Crystal record: Pt5Tl (Cmmm)

This crystal was derived from Pt5In (Cmmm) by replacing In by Ga, then replacing Ga by Tl.

Our DFT code relaxed the cell in r2SCAN, with our DFT code's soft PAW datasets, plane waves to 500 eV, Gaussian smearing of 0.1 eV. A copy was also relaxed with PBEsol (our DFT code), the machine-learned potential PET-OMAD-S and GAM (VASP).

Computing times, on virtual CPUs of a shared AMD EPYC server
Method | k-points | One run
r2SCAN (our DFT code) | 11×11×10 | 2.2 min on 1 CPU
PBEsol (our DFT code) | 11×11×10 | 71 s on 1 CPU
GAM (VASP) | 11×11×10 | not given
r2SCAN+rVV10 (our DFT code) | 11×11×10 | 2.2 min on 4 CPUs
PET-OMAD-S | n/a | under 1 s on 1 CPU
One run is the wall time to compute the 6-atom cell from scratch, at fixed geometry with those k-points, plus any analysis of its bands, orbitals and charges, which differs between methods.

GAM is a nonseparable gradient functional of the Minnesota family, made for molecules, including those with transition metals. The density of states is a broadened average over interpolated bands, and can be 20% or more from the value at the Fermi level itself.

The crystal is orthorhombic (Cmmm). Its primitive cell in extended XYZ format, in Å:
6
Lattice="2.0464 -6.0359 0 2.0464 6.0359 0 0 0 3.9499" pbc="T T T"
Tl 2.046 0 1.975
Pt 0 0 0
Pt 2.046 -2.077 0
Pt 2.046 2.077 0
Pt 2.046 -4.023 1.975
Pt 2.046 4.023 1.975

At 0 K, r2SCAN finds no imaginary vibration at the zone centre.

Formation energy (eV/atom): r2SCAN gives −0.015, PBEsol gives 0.002, PET-OMAD-S gives 0.007, GAM gives −0.015
Volume per atom (Å³): r2SCAN gives 16.26, PBEsol gives 15.96, PET-OMAD-S gives 15.94, GAM gives 16.94
Bulk modulus (GPa): PBEsol gives 236, PET-OMAD-S gives 221
Density of states at E_F (states/eV per atom): r2SCAN gives 0.93, PBEsol gives 0.97, GAM gives 1.08
Shear modulus (GPa): PBEsol gives 47, PET-OMAD-S gives 45
Debye temperature from elasticity (K): PBEsol gives 204, PET-OMAD-S gives 200
Highest phonon at Γ (cm⁻¹): r2SCAN gives 168, PBEsol gives 173, PET-OMAD-S gives 172

It has no band gap in r2SCAN, and the states at the Fermi level are mainly Pt d.